Computed properties of Rh2CuAl5 (Pm)

This crystal was built from Ni2CuAl5 (Pm; itself made from Al by substitution) by replacing Ni by Rh.

Method
The geometry is from PBEsol (VASP, 500 eV cutoff) under symmetry constraints.

Computing times, on virtual CPUs of a shared server
Method | k-points | One run
PBEsol (VASP) | 8×12×4 | 2.2 min on 2 CPUs
rSCAN (VASP) | 8×12×4 | 3.1 min on 8 CPUs
One run is the wall time to compute the 8-atom cell from scratch, at fixed geometry with those k-points, plus any analysis of its bands, orbitals and charges, which differs between methods.

The density of states is a broadened average over interpolated bands, and can be 20% or more from the value at the Fermi level itself.

Properties
Method | Formation energy (eV/atom) | Volume per atom (Å³) | Density of states at E_F (states/eV per atom)
PBEsol | −0.548 | 13.96 | 0.28

It has no band gap in PBEsol. The machine-learned potential SevenNet-0 has no result, as it relaxes the parent to another structure.

Structure
The crystal is monoclinic (Pm). Its primitive cell in JSON:
{"lattice_angstrom": [[4.4142, 0.0, -0.1193], [0.0, 2.9062, 0.0], [-1.6877, 0.0, 8.7532]], "species": ["Al", "Al", "Al", "Al", "Al", "Rh", "Rh", "Cu"], "fractional": [[0.0047, 0.0, 0.0068], [0.7162, 0.5, 0.7394], [0.3388, 0.5, 0.2608], [0.2297, 0.0, 0.7578], [0.9374, 0.5, 0.4837], [0.4339, 0.0, 0.5065], [0.829, 0.0, 0.2509], [0.5104, 0.5, 0.9941]]}